Cu3Se2 (R32)

Cu3Se2 was modelled from Pd3Se2 (R32) by replacing Pd by Cu.

r2SCAN: meta-GGA DFT (our DFT code), gave the structure
PBEsol: plane-wave DFT (our DFT code), relaxed for itself

Computing times, on virtual CPUs of a shared AMD EPYC server
Method | k-points | One run
r2SCAN (our DFT code) | 9×9×9 | 52 s on 1 CPU
PBEsol (our DFT code) | 9×9×9 | 37 s on 1 CPU
LAK (VASP) | 9×9×9 | not given
HSE06 (our DFT code) | 7×7×7 | 52 s on 4 CPUs
HSE03 (our DFT code) | 7×7×7 | 47 s on 4 CPUs
One run is the wall time to compute the 5-atom cell from scratch, at fixed geometry with those k-points, plus any analysis of its bands, orbitals and charges, which differs between methods.

The plasma energy is the unscreened one, from the bands' slopes on the Fermi surface, which was sampled on a fine grid of its own, and not on the k-mesh. It is not the plasmon's energy, which is shifted by transitions between bands. Among metals that have been measured, Drude fits to optical data mostly come within 10% of such values for simple and noble metals. They are up to about 40% lower for transition metals and their compounds, and lower still for strongly correlated ones. The mean over directions is a root mean square. The resistivity is only the part that phonons cause in a perfect, ordered crystal, by the Boltzmann equation with harmonic phonons and no thermal expansion. In tests, half of 74 compounds measured 1.1 to 2 times r2SCAN's value, or 1.2 to 2.1 times PBEsol's, in part from their defects. A quarter measured more, carbides often several times as much, and a few about a third less than was computed. With a mean free path under about 3 nm a real metal's resistivity begins to saturate. That is left out, and may be why PBEsol puts titanium's and vanadium's about 25% high. Vanadium's is 60% high in r2SCAN, which makes its coupling too strong. The mean over directions is the inverse of the mean conductivity, and is near a polycrystal's value.

data_Cu3Se2
_symmetry_space_group_name_H-M 'R32'
_symmetry_Int_Tables_number 155
_cell_length_a 6.262
_cell_length_b 6.262
_cell_length_c 7.425
_cell_angle_alpha 90
_cell_angle_beta 90
_cell_angle_gamma 120
loop_
_atom_site_label
_atom_site_fract_x
_atom_site_fract_y
_atom_site_fract_z
Se1 0 0 0.2664
Cu1 0 0.2461 0

At 0 K, r2SCAN finds no imaginary vibration in a supercell of 135 atoms.

Formation energy (eV/atom): r2SCAN gives −0.152, PBEsol gives −0.099
Volume per atom (Å³): r2SCAN gives 16.81, PBEsol gives 16.19
Resistivity from phonons at 300 K (mean over directions), in μΩ cm: r2SCAN gives 105.7, PBEsol gives 89.1
Drude plasma energy (mean over directions), in eV: r2SCAN gives 2.83, PBEsol gives 2.96

It has no band gap in r2SCAN, and the states at the Fermi level are mainly Se p and Cu d. It has none in HSE06 or HSE03 either.

A sample of this composition has been made, with a cell that fits P-421m (quoted by Ralph et al., 2025).